Relaxed structures from a DFT study of As on Y's site in YOF (R-3m)

They can include metastable forms and reference structures, such as a clean host or a free molecule. Learned potentials proposed many of the starting structures, and made any amorphous part.

A periodic cell (AsF22O22Y21, charge -1, net moment 1 μB), relaxed in DD-RSH-CAM:
66
Lattice="7.5924 -6.5752 0 -7.5924 -2.1917 6.2998 -1.8981 -7.6711 -6.2998" pbc="T T T"
F -0.09 -8.72 -5.562
Y 3.728 -13.127 -4.63
Y 1.926 -9.847 -4.563
Y -1.89 -9.946 -4.499
O 0.093 -10.954 -4.008
O 3.801 -10.987 -4.016
O 1.933 -7.669 -4.046
O -1.9 -7.624 -3.888
O -1.893 -10.186 -2.381
O -3.837 -6.591 -2.355
O 0.117 -6.562 -2.369
O 0.015 -13.16 -2.286
O 1.972 -9.848 -2.32
O 5.68 -9.827 -2.33
As -1.931 -7.124 -2.173
Y 5.696 -7.657 -1.759
Y -3.796 -10.944 -1.735
Y 0.02 -10.942 -1.73
Y 3.826 -10.943 -1.738
Y -5.688 -7.708 -1.738
Y 1.908 -7.692 -1.736
Y -0.031 -4.373 -1.742
F 1.928 -12.067 -0.716
F -5.76 -12.041 -0.66
F -7.571 -8.769 -0.692
F 3.839 -8.746 -0.666
F 1.893 -5.452 -0.692
F -0.022 -2.207 -0.713
F -1.887 -12.155 -0.622
F -4.02 -8.887 -0.594
F 0.218 -8.887 -0.601
F -1.893 -5.111 -0.468
F -1.889 -14.342 0.709
F -3.767 -11.027 0.7
F -0.011 -11.017 0.71
F -5.744 -7.613 0.718
F 1.936 -7.614 0.708
F 5.77 -7.624 0.729
F 3.814 -4.394 0.672
F -3.922 -4.35 0.724
F 0.095 -4.343 0.775
F -1.909 -7.632 0.923
Y -1.898 -12.062 1.733
Y 3.767 -8.773 1.741
Y -7.508 -8.73 1.703
Y -3.757 -8.746 1.71
Y -0.036 -8.729 1.704
Y -5.724 -5.444 1.747
Y -1.923 -5.492 1.769
Y 1.909 -5.472 1.767
O -1.894 -9.878 2.291
O 1.847 -9.834 2.305
O -7.608 -6.572 2.305
O 3.806 -6.572 2.291
O -3.851 -6.549 2.316
O 0.021 -6.541 2.321
O -1.958 -3.294 2.266
O -3.792 -8.76 4
O -0.02 -8.744 4.013
O -5.728 -5.458 4.002
O -1.924 -5.481 4.032
O -3.841 -2.206 3.97
Y -3.833 -6.569 4.544
Y -0.002 -6.554 4.554
Y -5.729 -3.278 4.551
F -1.918 -7.664 5.608

A periodic cell (AsF22O22Y21, charge -2), relaxed in DD-RSH-CAM:
66
Lattice="7.5924 -6.5752 0 -7.5924 -2.1917 6.2998 -1.8981 -7.6711 -6.2998" pbc="T T T"
F -0.065 -8.741 -5.579
Y 3.754 -13.127 -4.598
Y 1.929 -9.85 -4.569
Y -1.887 -9.934 -4.481
O 0.104 -10.956 -4.004
O 3.793 -10.961 -4.049
O -1.894 -7.669 -3.943
O -1.888 -10.24 -2.375
O -3.967 -6.575 -2.363
O 0.245 -6.546 -2.372
O 0.011 -13.166 -2.286
O 1.985 -9.87 -2.326
O 5.683 -9.779 -2.335
As -1.915 -6.871 -2.261
Y 3.872 -10.983 -1.781
Y 5.695 -7.651 -1.751
Y -0.078 -4.407 -1.775
Y -3.793 -10.943 -1.729
Y 0.034 -10.947 -1.726
Y -5.703 -7.72 -1.737
Y 1.932 -7.719 -1.736
F -5.757 -12.057 -0.666
F 1.89 -12.063 -0.675
F -7.588 -8.78 -0.688
F 3.841 -8.75 -0.658
F 1.927 -5.444 -0.655
F -0.023 -2.205 -0.706
F -1.88 -12.171 -0.612
F -4.035 -8.901 -0.591
F 0.236 -8.906 -0.599
F -1.895 -5.052 -0.401
F -1.887 -14.332 0.695
F -3.755 -11.027 0.679
F -0.029 -10.999 0.717
F -5.743 -7.626 0.722
F 1.921 -7.626 0.707
F 5.749 -7.636 0.72
F -3.936 -4.351 0.736
F 3.827 -4.397 0.679
F 0.107 -4.344 0.793
F -1.91 -7.624 0.944
Y -1.898 -12.076 1.738
Y 3.761 -8.78 1.738
Y -7.531 -8.728 1.73
Y -3.765 -8.75 1.704
Y -0.043 -8.735 1.698
Y -5.723 -5.444 1.742
Y -1.92 -5.489 1.788
Y 1.912 -5.471 1.762
O -5.643 -9.882 2.237
O -1.901 -9.868 2.285
O 1.834 -9.838 2.309
O -3.851 -6.55 2.323
O 3.787 -6.598 2.273
O -7.59 -6.548 2.278
O 0.019 -6.545 2.328
O -1.966 -3.29 2.276
O -3.788 -8.759 4.001
O -0.023 -8.746 4.014
O -5.733 -5.465 4.004
O -1.925 -5.486 4.042
O -3.851 -2.224 3.973
Y -3.846 -6.574 4.554
Y 0 -6.556 4.56
Y -5.738 -3.292 4.555
F -1.913 -7.665 5.609
